Relaxed structures: Al2NCl

Hydrostatic pressure was applied to Al2NCl. The atoms and the lattice relaxed at each pressure.

Al2NCl (P3m1), at 2 GPa, relaxed in rVV10:
{"group": "P3m1", "cell": {"a": 3.148, "c": 32.175}, "sites": [["Al", "1a", 0, 0, 0.0549], ["Al", "1a", 0, 0, 0.4397], ["Al", "1a", 0, 0, 0.5409], ["Al", "1a", 0, 0, 0.9399], ["Al", "1b", "1/3", "2/3", 0.2008], ["Al", "1b", "1/3", "2/3", 0.2935], ["Al", "1c", "2/3", "1/3", 0.691], ["Al", "1c", "2/3", "1/3", 0.792], ["Cl", "1a", 0, 0, 0.1461], ["Cl", "1a", 0, 0, 0.3487], ["Cl", "1a", 0, 0, 0.846], ["Cl", "1b", "1/3", "2/3", 0.5952], ["N", "1a", 0, 0, 0.6911], ["N", "1b", "1/3", "2/3", 0.4409], ["N", "1c", "2/3", "1/3", 0.0539], ["N", "1c", "2/3", "1/3", 0.9404]]}

Al2NCl (P3m1), at 4 GPa, relaxed in rVV10:
{"group": "P3m1", "cell": {"a": 3.132, "c": 31.198}, "sites": [["Al", "1a", 0, 0, 0.0539], ["Al", "1a", 0, 0, 0.4401], ["Al", "1a", 0, 0, 0.5407], ["Al", "1a", 0, 0, 0.9401], ["Al", "1b", "1/3", "2/3", 0.2007], ["Al", "1b", "1/3", "2/3", 0.2929], ["Al", "1c", "2/3", "1/3", 0.6912], ["Al", "1c", "2/3", "1/3", 0.7913], ["Cl", "1a", 0, 0, 0.1442], ["Cl", "1a", 0, 0, 0.3499], ["Cl", "1a", 0, 0, 0.8469], ["Cl", "1b", "1/3", "2/3", 0.5965], ["N", "1a", 0, 0, 0.6914], ["N", "1b", "1/3", "2/3", 0.4418], ["N", "1c", "2/3", "1/3", 0.0525], ["N", "1c", "2/3", "1/3", 0.9409]]}

Al2NCl (P3m1), at 8 GPa, relaxed in rVV10:
{"group": "P3m1", "cell": {"a": 3.103, "c": 29.967}, "sites": [["Al", "1a", 0, 0, 0.0526], ["Al", "1a", 0, 0, 0.4405], ["Al", "1a", 0, 0, 0.5403], ["Al", "1a", 0, 0, 0.9401], ["Al", "1b", "1/3", "2/3", 0.2006], ["Al", "1b", "1/3", "2/3", 0.2922], ["Al", "1c", "2/3", "1/3", 0.691], ["Al", "1c", "2/3", "1/3", 0.7904], ["Cl", "1a", 0, 0, 0.142], ["Cl", "1a", 0, 0, 0.3517], ["Cl", "1a", 0, 0, 0.848], ["Cl", "1b", "1/3", "2/3", 0.5984], ["N", "1a", 0, 0, 0.6918], ["N", "1b", "1/3", "2/3", 0.4435], ["N", "1c", "2/3", "1/3", 0.0505], ["N", "1c", "2/3", "1/3", 0.9413]]}
